Relaxed structures: MgHfZrAg

Films of MgHfZrAg with (110) faces were cut to different thicknesses. Each has the bulk's composition, and bare surfaces. The in-plane lattice was held at the bulk's, and all atoms relaxed.

The (110) surface of MgHfZrAg (P4mm), 4.5 Å film, relaxed in r2SCAN:
8
Lattice="8.2154 0 0 0 4.5188 0 0 0 15.229" pbc="T T F"
Mg 0.02 2.259 6.514
Zr 2.346 0 6.628
Ag 6.46 0 6.574
Hf 4.501 2.259 6.604
Hf 4.501 0 8.625
Zr 2.346 2.259 8.601
Mg 0.02 0 8.715
Ag 6.46 2.259 8.655

The (110) surface of MgHfZrAg (P4mm), 4.5 Å film, relaxed in PBEsol:
8
Lattice="8.2021 0 0 0 4.4575 0 0 0 15.229" pbc="T T F"
Mg 0.035 2.229 6.488
Zr 2.35 0 6.641
Ag 6.446 0 6.612
Hf 4.474 2.229 6.6
Hf 4.474 0 8.629
Zr 2.35 2.229 8.588
Ag 6.446 2.229 8.617
Mg 0.035 0 8.741

The (110) surface of MgHfZrAg (P4mm), 6.7 Å film, relaxed in r2SCAN:
12
Lattice="8.2154 0 0 0 4.5188 0 0 0 17.4579" pbc="T T F"
Mg 8.193 2.259 6.473
Zr 2.384 0 6.61
Ag 6.438 0 6.589
Hf 4.557 2.259 6.623
Mg 0.008 0 8.729
Hf 4.453 0 8.729
Zr 2.311 2.259 8.729
Ag 6.495 2.259 8.729
Zr 2.384 0 10.848
Hf 4.557 2.259 10.835
Ag 6.438 0 10.869
Mg 8.193 2.259 10.985

The (110) surface of MgHfZrAg (P4mm), 6.7 Å film, relaxed in PBEsol:
12
Lattice="8.2021 0 0 0 4.4575 0 0 0 17.4579" pbc="T T F"
Mg 8.189 2.229 6.428
Ag 6.43 0 6.594
Zr 2.375 0 6.702
Hf 4.542 2.229 6.666
Hf 4.47 0 8.729
Mg 8.2 0 8.729
Zr 2.269 2.229 8.729
Ag 6.512 2.229 8.729
Zr 2.375 0 10.756
Hf 4.542 2.229 10.792
Ag 6.43 0 10.863
Mg 8.189 2.229 11.03

The (110) surface of MgHfZrAg (P4mm), 8.9 Å film, relaxed in r2SCAN:
16
Lattice="8.2154 0 0 0 4.5188 0 0 0 19.6869" pbc="T T F"
Mg 8.175 2.259 6.43
Zr 2.412 0 6.527
Ag 6.391 0 6.597
Hf 4.59 2.259 6.672
Mg 0.033 0 8.631
Zr 2.317 2.259 8.615
Hf 4.411 0 8.765
Ag 6.54 2.259 8.793
Ag 6.54 0 10.894
Hf 4.411 2.259 10.922
Zr 2.317 0 11.072
Mg 0.033 2.259 11.056
Hf 4.59 0 13.015
Ag 6.391 2.259 13.09
Zr 2.412 2.259 13.16
Mg 8.175 0 13.257

The (110) surface of MgHfZrAg (P4mm), 8.9 Å film, relaxed in PBEsol:
16
Lattice="8.2021 0 0 0 4.4575 0 0 0 19.6869" pbc="T T F"
Mg 8.174 2.229 6.45
Zr 2.411 0 6.579
Ag 6.385 0 6.646
Hf 4.564 2.229 6.687
Zr 2.32 2.229 8.63
Mg 0.046 0 8.664
Hf 4.405 0 8.771
Ag 6.508 2.229 8.795
Ag 6.508 0 10.892
Hf 4.405 2.229 10.916
Mg 0.046 2.229 11.023
Zr 2.32 0 11.057
Hf 4.564 0 13
Ag 6.385 2.229 13.041
Zr 2.411 2.229 13.108
Mg 8.174 0 13.237

The (110) surface of MgHfZrAg (P4mm), 11.1 Å film, relaxed in r2SCAN:
20
Lattice="8.2154 0 0 0 4.5188 0 0 0 21.9158" pbc="T T F"
Mg 8.183 2.259 6.427
Zr 2.426 0 6.543
Ag 6.396 0 6.553
Hf 4.586 2.259 6.607
Mg 0.003 0 8.646
Hf 4.46 0 8.746
Zr 2.35 2.259 8.654
Ag 6.482 2.259 8.752
Zr 2.343 0 10.958
Ag 6.515 0 10.958
Hf 4.446 2.259 10.958
Mg 8.206 2.259 10.958
Hf 4.46 0 13.17
Ag 6.482 2.259 13.164
Mg 0.003 0 13.27
Zr 2.35 2.259 13.262
Hf 4.586 2.259 15.309
Zr 2.426 0 15.373
Ag 6.396 0 15.363
Mg 8.183 2.259 15.489

The (110) surface of MgHfZrAg (P4mm), 11.1 Å film, relaxed in PBEsol:
20
Lattice="8.2021 0 0 0 4.4575 0 0 0 21.9158" pbc="T T F"
Mg 8.18 2.229 6.444
Zr 2.427 0 6.615
Ag 6.386 0 6.61
Hf 4.56 2.229 6.648
Mg 0.018 0 8.685
Zr 2.339 2.229 8.686
Hf 4.452 0 8.772
Ag 6.467 2.229 8.773
Zr 2.341 0 10.958
Ag 6.49 0 10.958
Mg 0.008 2.229 10.958
Hf 4.436 2.229 10.958
Hf 4.452 0 13.144
Ag 6.467 2.229 13.143
Mg 0.018 0 13.231
Zr 2.339 2.229 13.23
Zr 2.427 0 15.301
Ag 6.386 0 15.305
Hf 4.56 2.229 15.268
Mg 8.18 2.229 15.471
